Relaxed structures: In4Ga3As7

One point defect at a time was put into In4Ga3As7: In-on-Ga antisite (site 2 of 2); As vacancy (next to 2 Ga and 2 In); Ga-on-As antisite (next to 1 Ga and 3 In). The perfect cell has 28 atoms. Its lattice was held, and the atoms relaxed.

In4Ga3As7 (P1), relaxed in PBEsol (GPAW):
28
Lattice="-6.5884 2.9541 0.0094 6.5884 8.8624 -0.0094 -5.2575 -2.9541 -9.2716" pbc="T T T"
As -7.248 2.002 -8.703
As -0.66 4.956 -8.713
Ga -9.205 0.621 -8.02
Ga -2.617 3.575 -8.03
As -4.53 -0.87 -7.425
As -4.53 5.038 -7.425
In -6.597 3.587 -6.71
In -0.008 6.541 -6.719
As -1.973 2.233 -6.058
As -1.973 8.141 -6.058
In -3.927 0.644 -5.363
In -3.927 6.552 -5.363
As -5.923 2.152 -4.631
As 0.666 5.106 -4.64
In -1.332 3.599 -3.909
In -1.332 9.507 -3.909
As -3.284 5.188 -3.213
As 3.304 8.142 -3.222
In -5.25 3.588 -2.553
In 1.338 6.542 -2.562
As -0.727 2.086 -1.847
As -0.727 7.994 -1.847
Ga -2.641 0.622 -1.242
Ga -2.641 6.53 -1.242
As -4.596 2.003 -0.559
As 1.992 4.957 -0.569
Ga 0 3.565 0
Ga 0 9.473 0

A neutral In-on-Ga antisite (site 2 of 2) in In4Ga3As7 (P1), 28-atom cell, relaxed in PBEsol (GPAW):
28
Lattice="-6.5884 2.9541 0.0094 6.5884 8.8624 -0.0094 -5.2575 -2.9541 -9.2716" pbc="T T T"
Ga -5.266 6.489 -9.243
As -7.249 2.006 -8.705
As -0.644 4.878 -8.613
Ga -9.218 0.65 -8.008
Ga -2.621 3.542 -7.985
As -4.543 -0.846 -7.444
As -4.521 5.015 -7.408
In -6.598 3.576 -6.703
In 0.011 6.548 -6.715
As -1.966 8.13 -6.083
As -1.984 2.195 -6.034
In -3.96 0.636 -5.375
In -3.921 6.554 -5.369
As 0.681 5.114 -4.652
As -5.931 2.153 -4.618
In -1.324 3.63 -3.953
In -1.323 9.473 -3.93
As 3.271 8.058 -3.312
As -3.265 5.202 -3.221
In -5.239 3.619 -2.571
In 1.319 6.515 -2.554
As -0.649 2.183 -1.893
As -0.723 7.993 -1.843
In -2.641 0.626 -1.241
Ga -2.635 6.534 -1.241
As 2.013 4.97 -0.556
As -4.698 2.073 -0.528
Ga 0.018 3.603 -0.007

A neutral As vacancy (next to 2 Ga and 2 In) in In4Ga3As7 (P1), 28-atom cell, relaxed in PBEsol (GPAW):
27
Lattice="-6.5884 2.9541 0.0094 6.5884 8.8624 -0.0094 -5.2575 -2.9541 -9.2716" pbc="T T T"
As -0.533 4.824 -8.815
As -7.256 2.065 -8.743
Ga -9.216 0.651 -8.028
Ga -2.543 3.546 -8.021
As -4.541 -0.847 -7.435
As -4.47 5.02 -7.383
In 0.019 6.446 -6.757
In -6.548 3.55 -6.668
As -1.918 8.13 -6.107
As -1.92 2.213 -6.033
In -3.989 6.721 -5.361
In -3.849 0.582 -5.303
As -5.957 2.006 -4.615
As 0.69 5.36 -4.456
In -1.217 3.657 -3.934
In -1.257 9.181 -3.717
As -3.295 5.171 -3.327
As 3.325 7.981 -3.185
In -5.234 3.517 -2.601
In 0.857 7.233 -2.341
As -0.673 2.081 -1.883
Ga -2.556 0.563 -1.307
Ga -3.061 6.404 -1.244
As 1.84 5.175 -0.678
As -4.499 1.965 -0.587
Ga 0.173 9.301 -0.116
Ga 0.007 3.584 -0.037

A neutral Ga-on-As antisite (next to 1 Ga and 3 In) in In4Ga3As7 (P1), 28-atom cell, spin-polarized, relaxed in PBEsol (GPAW):
28
Lattice="-6.5884 2.9541 0.0094 6.5884 8.8624 -0.0094 -5.2575 -2.9541 -9.2716" pbc="T T T"
As -7.264 2.012 -8.704
As -0.642 4.958 -8.671
Ga -9.223 0.628 -8.026
Ga -2.603 3.568 -8.032
As -4.547 -0.864 -7.455
As -4.515 5.037 -7.44
In -6.554 3.571 -6.695
In 0.008 6.536 -6.68
As -1.941 2.231 -6.065
As -1.978 8.126 -6.087
In -3.827 0.549 -5.376
In -3.94 6.557 -5.365
As -5.859 2.089 -4.644
As 0.672 5.118 -4.596
In -1.364 9.557 -3.978
In -1.343 3.596 -3.901
As -3.294 5.188 -3.215
Ga 3.303 8.185 -3.175
In -5.26 3.571 -2.57
In 1.352 6.602 -2.528
As -0.741 2.065 -1.856
As -0.778 8.032 -1.885
Ga -2.662 0.606 -1.191
Ga -2.661 6.545 -1.243
As -4.605 2.012 -0.554
As 1.962 4.96 -0.569
Ga -0.033 3.567 -0.018
Ga -0.009 9.473 -0.015
